Computed properties of BaLaPt (P4/nmm)

This crystal was built from BaCaPt (P4/nmm) by replacing Ca by La.

The geometry is from PBEsol (VASP, 520 eV cutoff) under symmetry constraints. Single-point runs followed with the hybrid HSE06 (VASP). Values from the machine-learned potential PET-MAD-S 1.6 and r2SCAN (VASP) follow a separate relaxation.

Computing times, on virtual CPUs of a shared Intel Xeon server
Method | k-points | One run
PBEsol (VASP) | 7×7×4 | 3.7 min on 1 CPU
r2SCAN (VASP) | 7×7×4 | 4.9 min on 2 CPUs
HSE06 (VASP) | 8×8×4 | 59 min on 16 CPUs
PET-MAD-S 1.6 | n/a | under 1 s on 1 CPU
One run is the wall time to compute the 6-atom cell from scratch, at fixed geometry with those k-points, plus any analysis of its bands, orbitals and charges, which differs between methods. HSE06 (VASP) takes its exact exchange from every second k-point along each axis.

The cell's proportions changed by 23% as it relaxed. A machine-learned potential finds that this structure, once disturbed, distorts and gains at least 42 meV per atom. HSE06 tends to make a metal's bands too wide and its moments too large, so a GGA is often nearer to measurement. The density of states is a broadened average over interpolated bands, and can be 20% or more from the value at the Fermi level itself.

Property | PBEsol | HSE06 | PET-MAD-S 1.6 | r2SCAN
Formation energy (eV/atom) | −0.691 | n/a | −0.828 | −0.820
Volume per atom (Å³) | 32.70 | n/a | 33.99 | 34.27
Bulk modulus (GPa) | 40 | n/a | 38 | 36
Density of states at E_F (states/eV per atom) | 1.01 | 0.82 | n/a | 1.04
Shear modulus (GPa) | 9 | n/a | 10 | 8
Highest phonon at Γ (cm⁻¹) | 130 | n/a | 126 | 128

It has no band gap in PBEsol. It has none in HSE06 either.

At 0 K, PBEsol finds no imaginary vibration at the zone centre, though PET-MAD-S 1.6 finds it unstable, with imaginary vibration in a supercell of 48 atoms (down to 28i cm⁻¹).

The crystal is tetragonal (P4/nmm). Its primitive cell in JSON:
{"lattice_angstrom": [[5.238, 0.0, 0.0], [0.0, 5.238, 0.0], [0.0, 0.0, 7.1509]], "species": ["La", "La", "Ba", "Ba", "Pt", "Pt"], "fractional": [[0.0, 0.0, 0.0], [0.5, 0.5, 0.0], [0.5, 0.0, 0.3895], [0.0, 0.5, 0.6105], [0.5, 0.0, 0.8203], [0.0, 0.5, 0.1797]]}